Relaxed structures: SrGaSiH

In SrGaSiH, one Ga atom in 9 was replaced by Al, Ge or Sn. All runs used one cell of 36 atoms, in which the atoms and the lattice relaxed.

Al substituting for Ga in SrGaSiH (P3m1), 1 in 9, relaxed in r2SCAN (VASP) (doubtful):
{"group": "R3m", "cell": {"a": 12.515, "c": 14.96}, "sites": [["Al", "3a", 0, 0, 0.2939], ["Ga", "3a", 0, 0, 0.6283], ["Ga", "3a", 0, 0, 0.9609], ["Ga", "18c", 0, 0.3336, 0.2942], ["H", "3a", 0, 0, 0.0777], ["H", "3a", 0, 0, 0.4096], ["H", "3a", 0, 0, 0.7446], ["H", "18c", 0.0001, 0.333, 0.4107], ["Si", "9b", 0.1102, 0.5551, 0.927], ["Si", "9b", 0.111, 0.5555, 0.2606], ["Si", "9b", 0.1111, 0.2222, 0.927], ["Sr", "9b", 0.222, 0.4441, 0.7775], ["Sr", "9b", 0.2221, 0.4442, 0.1119], ["Sr", "9b", 0.2221, 0.4443, 0.4445]]}

Al substituting for Ga in SrGaSiH (P3m1), 1 in 9, relaxed in PBEsol (VASP):
{"group": "R3m", "cell": {"a": 12.473, "c": 14.531}, "sites": [["Al", "3a", 0, 0, 0.9584], ["Ga", "3a", 0, 0, 0.2938], ["Ga", "3a", 0, 0, 0.6273], ["Ga", "18c", 0, 0.3338, 0.9599], ["H", "3a", 0, 0, 0.079], ["H", "3a", 0, 0, 0.4143], ["H", "3a", 0, 0, 0.7488], ["H", "18c", 0.0002, 0.3331, 0.0806], ["Si", "9b", 0.1095, 0.5548, 0.5926], ["Si", "9b", 0.111, 0.222, 0.5929], ["Si", "9b", 0.1111, 0.5555, 0.9261], ["Sr", "9b", 0.2219, 0.4439, 0.4434], ["Sr", "9b", 0.2221, 0.111, 0.1104], ["Sr", "9b", 0.2222, 0.4444, 0.1101]]}

Ge substituting for Ga in SrGaSiH (P3m1), 1 in 9, relaxed in r2SCAN (VASP) (doubtful):
{"group": "R3m", "cell": {"a": 12.52, "c": 14.908}, "sites": [["Ga", "3a", 0, 0, 0.6275], ["Ga", "3a", 0, 0, 0.9607], ["Ga", "18c", 0.0011, 0.3342, 0.6275], ["Ge", "3a", 0, 0, 0.2914], ["H", "3a", 0, 0, 0.0781], ["H", "3a", 0, 0, 0.4058], ["H", "3a", 0, 0, 0.7442], ["H", "18c", 0.0001, 0.333, 0.7441], ["Si", "9b", 0.1102, 0.5551, 0.9282], ["Si", "9b", 0.1109, 0.2218, 0.5932], ["Si", "9b", 0.1109, 0.2219, 0.9274], ["Sr", "9b", 0.2212, 0.4423, 0.1126], ["Sr", "9b", 0.222, 0.111, 0.7786], ["Sr", "9b", 0.2221, 0.4442, 0.7778]]}

Ge substituting for Ga in SrGaSiH (P3m1), 1 in 9, relaxed in PBEsol (VASP):
{"group": "R3m", "cell": {"a": 12.476, "c": 14.505}, "sites": [["Ga", "3a", 0, 0, 0.6265], ["Ga", "3a", 0, 0, 0.9598], ["Ga", "18c", 0.0011, 0.3343, 0.6264], ["Ge", "3a", 0, 0, 0.2907], ["H", "3a", 0, 0, 0.0814], ["H", "3a", 0, 0, 0.41], ["H", "3a", 0, 0, 0.7474], ["H", "18c", 0.0004, 0.3337, 0.4138], ["Si", "9b", 0.1103, 0.5552, 0.9271], ["Si", "9b", 0.1109, 0.2217, 0.9263], ["Si", "9b", 0.1109, 0.2218, 0.5923], ["Sr", "9b", 0.2213, 0.4425, 0.1114], ["Sr", "9b", 0.222, 0.111, 0.7774], ["Sr", "9b", 0.2221, 0.4441, 0.7766]]}

Sn substituting for Ga in SrGaSiH (P3m1), 1 in 9, relaxed in r2SCAN (VASP) (doubtful):
{"group": "R3m", "cell": {"a": 12.588, "c": 14.988}, "sites": [["Ga", "3a", 0, 0, 0.2941], ["Ga", "3a", 0, 0, 0.6276], ["Ga", "18c", 0.0036, 0.3347, 0.2946], ["H", "3a", 0, 0, 0.0825], ["H", "3a", 0, 0, 0.4105], ["H", "3a", 0, 0, 0.7455], ["H", "18c", 0.0002, 0.3339, 0.0774], ["Si", "9b", 0.099, 0.5495, 0.5932], ["Si", "9b", 0.1108, 0.2217, 0.594], ["Si", "9b", 0.1109, 0.2219, 0.2599], ["Sn", "3a", 0, 0, 0.9518], ["Sr", "9b", 0.2216, 0.4431, 0.4441], ["Sr", "9b", 0.2217, 0.1108, 0.4452], ["Sr", "9b", 0.2217, 0.4435, 0.7792]]}

Sn substituting for Ga in SrGaSiH (P3m1), 1 in 9, relaxed in PBEsol (VASP):
{"group": "R3m", "cell": {"a": 12.545, "c": 14.574}, "sites": [["Ga", "3a", 0, 0, 0.2928], ["Ga", "3a", 0, 0, 0.6271], ["Ga", "18c", 0.0038, 0.3349, 0.2936], ["H", "3a", 0, 0, 0.0867], ["H", "3a", 0, 0, 0.4135], ["H", "3a", 0, 0, 0.7495], ["H", "18c", 0.0002, 0.334, 0.0805], ["Si", "9b", 0.0988, 0.5494, 0.5922], ["Si", "9b", 0.1107, 0.2213, 0.593], ["Si", "9b", 0.1109, 0.2218, 0.2586], ["Sn", "3a", 0, 0, 0.9511], ["Sr", "9b", 0.2215, 0.443, 0.4433], ["Sr", "9b", 0.2217, 0.1108, 0.4437], ["Sr", "9b", 0.2217, 0.4434, 0.7776]]}
